Relaxed structures: Al5N3O3

In Al5N3O3, every N atom was replaced by P, As or Sb. Each began in the structure of Al5N3O3, and the atoms and the lattice relaxed within its symmetry.

Al5N3O3 (Pmm2), relaxed in LDA (VASP):
{"group": "Pmm2", "cell": {"a": 3.045, "b": 9.249, "c": 4.346}, "sites": [["Al", "1a", 0, 0, 0.0009], ["Al", "2g", 0, 0.3353, 0.0098], ["Al", "2h", 0.5, 0.1652, 0.5052], ["N", "1c", 0.5, 0, 0.254], ["N", "2g", 0, 0.1695, 0.751], ["O", "1b", 0, 0.5, 0.8414], ["O", "2h", 0.5, 0.3076, 0.2295]]}

Al5N3O3 (Pmm2), relaxed in SOGGA (VASP):
{"group": "Pmm2", "cell": {"a": 3.061, "b": 9.295, "c": 4.373}, "sites": [["Al", "1a", 0, 0, 0.0001], ["Al", "2g", 0, 0.3354, 0.01], ["Al", "2h", 0.5, 0.1651, 0.5047], ["N", "1c", 0.5, 0, 0.2533], ["N", "2g", 0, 0.1696, 0.7507], ["O", "1b", 0, 0.5, 0.8413], ["O", "2h", 0.5, 0.3083, 0.2308]]}

Al5N3O3 (Pmm2), relaxed in SCAN (VASP):
{"group": "Pmm2", "cell": {"a": 3.052, "b": 9.275, "c": 4.364}, "sites": [["Al", "1a", 0, 0, 0.0004], ["Al", "2g", 0, 0.335, 0.0101], ["Al", "2h", 0.5, 0.1649, 0.5047], ["N", "1c", 0.5, 0, 0.2529], ["N", "2g", 0, 0.1692, 0.75], ["O", "1b", 0, 0.5, 0.8468], ["O", "2h", 0.5, 0.3066, 0.2289]]}

Al5N3O3 (Pmm2), relaxed in LC-ωPBE (our DFT code):
{"group": "Pmm2", "cell": {"a": 3.049, "b": 9.262, "c": 4.356}, "sites": [["Al", "1a", 0, 0, 0.0009], ["Al", "2g", 0, 0.335, 0.0093], ["Al", "2h", 0.5, 0.1648, 0.5048], ["N", "1c", 0.5, 0, 0.2533], ["N", "2g", 0, 0.169, 0.7501], ["O", "1b", 0, 0.5, 0.8462], ["O", "2h", 0.5, 0.3068, 0.2292]]}

Al5P3O3 (Pmm2), relaxed in PBEsol (our DFT code):
{"group": "Pmm2", "cell": {"a": 3.503, "b": 10.724, "c": 5.226}, "sites": [["Al", "1a", 0, 0, 0.9396], ["Al", "2g", 0, 0.347, 0.0688], ["Al", "2h", 0.5, 0.1899, 0.4498], ["O", "1b", 0, 0.5, 0.9974], ["O", "2h", 0.5, 0.3099, 0.2096], ["P", "1c", 0.5, 0, 0.2285], ["P", "2g", 0, 0.1969, 0.7327]]}

Al5P3O3 (Pmm2), relaxed in LDA (VASP):
{"group": "Pmm2", "cell": {"a": 3.478, "b": 10.675, "c": 5.199}, "sites": [["Al", "1a", 0, 0, 0.9391], ["Al", "2g", 0, 0.3466, 0.0692], ["Al", "2h", 0.5, 0.1897, 0.4498], ["O", "1b", 0, 0.5, 0.0004], ["O", "2h", 0.5, 0.3089, 0.2079], ["P", "1c", 0.5, 0, 0.2286], ["P", "2g", 0, 0.197, 0.7327]]}

Al5P3O3 (Pmm2), relaxed in SOGGA (VASP):
{"group": "Pmm2", "cell": {"a": 3.493, "b": 10.73, "c": 5.209}, "sites": [["Al", "1a", 0, 0, 0.9374], ["Al", "2g", 0, 0.347, 0.0699], ["Al", "2h", 0.5, 0.1894, 0.4493], ["O", "1b", 0, 0.5, 0.9972], ["O", "2h", 0.5, 0.31, 0.2097], ["P", "1c", 0.5, 0, 0.2281], ["P", "2g", 0, 0.197, 0.7333]]}

Al5P3O3 (Pmm2), relaxed in SCAN (VASP):
{"group": "Pmm2", "cell": {"a": 3.494, "b": 10.681, "c": 5.234}, "sites": [["Al", "1a", 0, 0, 0.9424], ["Al", "2g", 0, 0.3464, 0.067], ["Al", "2h", 0.5, 0.1902, 0.4503], ["O", "1b", 0, 0.5, 0.0019], ["O", "2h", 0.5, 0.3085, 0.2083], ["P", "1c", 0.5, 0, 0.2293], ["P", "2g", 0, 0.1967, 0.7313]]}

Al5P3O3 (Pmm2), relaxed in HSE06 (our DFT code):
{"group": "Pmm2", "cell": {"a": 3.5, "b": 10.701, "c": 5.242}, "sites": [["Al", "1a", 0, 0, 0.9405], ["Al", "2g", 0, 0.3469, 0.0678], ["Al", "2h", 0.5, 0.1902, 0.4496], ["O", "1b", 0, 0.5, 0.0029], ["O", "2h", 0.5, 0.3088, 0.2092], ["P", "1c", 0.5, 0, 0.2278], ["P", "2g", 0, 0.1969, 0.7315]]}

Al5As3O3 (Pmm2), relaxed in PBEsol (our DFT code):
{"group": "Pmm2", "cell": {"a": 3.585, "b": 10.944, "c": 5.371}, "sites": [["Al", "1a", 0, 0, 0.9292], ["Al", "2g", 0, 0.349, 0.0788], ["Al", "2h", 0.5, 0.1949, 0.4408], ["As", "1c", 0.5, 0, 0.2255], ["As", "2g", 0, 0.202, 0.7301], ["O", "1b", 0, 0.5, 0.0203], ["O", "2h", 0.5, 0.3115, 0.2064]]}

Al5As3O3 (Pmm2), relaxed in LDA (VASP):
{"group": "Pmm2", "cell": {"a": 3.559, "b": 10.889, "c": 5.347}, "sites": [["Al", "1a", 0, 0, 0.9286], ["Al", "2g", 0, 0.3486, 0.0792], ["Al", "2h", 0.5, 0.1947, 0.4408], ["As", "1c", 0.5, 0, 0.2255], ["As", "2g", 0, 0.2022, 0.7302], ["O", "1b", 0, 0.5, 0.0235], ["O", "2h", 0.5, 0.3105, 0.2047]]}

Al5As3O3 (Pmm2), relaxed in SOGGA (VASP):
{"group": "Pmm2", "cell": {"a": 3.577, "b": 10.96, "c": 5.357}, "sites": [["Al", "1a", 0, 0, 0.9259], ["Al", "2g", 0, 0.3492, 0.0807], ["Al", "2h", 0.5, 0.1944, 0.4398], ["As", "1c", 0.5, 0, 0.2249], ["As", "2g", 0, 0.2023, 0.7308], ["O", "1b", 0, 0.5, 0.0211], ["O", "2h", 0.5, 0.3118, 0.2064]]}

Al5As3O3 (Pmm2), relaxed in SCAN (VASP):
{"group": "Pmm2", "cell": {"a": 3.58, "b": 10.895, "c": 5.38}, "sites": [["Al", "1a", 0, 0, 0.9324], ["Al", "2g", 0, 0.3483, 0.0761], ["Al", "2h", 0.5, 0.1947, 0.442], ["As", "1c", 0.5, 0, 0.225], ["As", "2g", 0, 0.2018, 0.7286], ["O", "1b", 0, 0.5, 0.0261], ["O", "2h", 0.5, 0.3096, 0.2052]]}

Al5As3O3 (Pmm2), relaxed in HSE06 (our DFT code):
{"group": "Pmm2", "cell": {"a": 3.588, "b": 10.915, "c": 5.386}, "sites": [["Al", "1a", 0, 0, 0.9314], ["Al", "2g", 0, 0.3489, 0.0768], ["Al", "2h", 0.5, 0.195, 0.4411], ["As", "1c", 0.5, 0, 0.2244], ["As", "2g", 0, 0.202, 0.7285], ["O", "1b", 0, 0.5, 0.0266], ["O", "2h", 0.5, 0.3102, 0.2061]]}

Al5As3O3 (Pmm2), relaxed in LC-ωPBE (our DFT code):
{"group": "Pmm2", "cell": {"a": 3.564, "b": 10.85, "c": 5.346}, "sites": [["Al", "1a", 0, 0, 0.9334], ["Al", "2g", 0, 0.3482, 0.0736], ["Al", "2h", 0.5, 0.1935, 0.4434], ["As", "1c", 0.5, 0, 0.2249], ["As", "2g", 0, 0.2006, 0.7295], ["O", "1b", 0, 0.5, 0.0211], ["O", "2h", 0.5, 0.3096, 0.2074]]}

Al5Sb3O3 (Pmm2), relaxed in PBEsol (our DFT code):
{"group": "Pmm2", "cell": {"a": 3.751, "b": 11.481, "c": 5.737}, "sites": [["Al", "1a", 0, 0, 0.9041], ["Al", "2g", 0, 0.3548, 0.1017], ["Al", "2h", 0.5, 0.2074, 0.4186], ["O", "1b", 0, 0.5, 0.0644], ["O", "2h", 0.5, 0.3178, 0.201], ["Sb", "1c", 0.5, 0, 0.221], ["Sb", "2g", 0, 0.213, 0.7276]]}

Al5Sb3O3 (Pmm2), relaxed in LDA (VASP):
{"group": "Pmm2", "cell": {"a": 3.72, "b": 11.427, "c": 5.721}, "sites": [["Al", "1a", 0, 0, 0.9028], ["Al", "2g", 0, 0.3545, 0.1024], ["Al", "2h", 0.5, 0.2072, 0.4182], ["O", "1b", 0, 0.5, 0.0673], ["O", "2h", 0.5, 0.3171, 0.1996], ["Sb", "1c", 0.5, 0, 0.2207], ["Sb", "2g", 0, 0.2136, 0.728]]}

Al5Sb3O3 (Pmm2), relaxed in SOGGA (VASP):
{"group": "Pmm2", "cell": {"a": 3.735, "b": 11.521, "c": 5.712}, "sites": [["Al", "1a", 0, 0, 0.8985], ["Al", "2g", 0, 0.3552, 0.1052], ["Al", "2h", 0.5, 0.2068, 0.4163], ["O", "1b", 0, 0.5, 0.0657], ["O", "2h", 0.5, 0.3185, 0.201], ["Sb", "1c", 0.5, 0, 0.2198], ["Sb", "2g", 0, 0.2135, 0.7291]]}

Al5Sb3O3 (Pmm2), relaxed in SCAN (VASP):
{"group": "Pmm2", "cell": {"a": 3.765, "b": 11.422, "c": 5.767}, "sites": [["Al", "1a", 0, 0, 0.9083], ["Al", "2g", 0, 0.3539, 0.0986], ["Al", "2h", 0.5, 0.2078, 0.4196], ["O", "1b", 0, 0.5, 0.0751], ["O", "2h", 0.5, 0.3158, 0.199], ["Sb", "1c", 0.5, 0, 0.2199], ["Sb", "2g", 0, 0.2132, 0.7249]]}

Al5Sb3O3 (Pmm2), relaxed in HSE06 (our DFT code):
{"group": "Pmm2", "cell": {"a": 3.775, "b": 11.436, "c": 5.748}, "sites": [["Al", "1a", 0, 0, 0.91], ["Al", "2g", 0, 0.3545, 0.0971], ["Al", "2h", 0.5, 0.2078, 0.42], ["O", "1b", 0, 0.5, 0.0709], ["O", "2h", 0.5, 0.3164, 0.2007], ["Sb", "1c", 0.5, 0, 0.2205], ["Sb", "2g", 0, 0.2125, 0.7252]]}
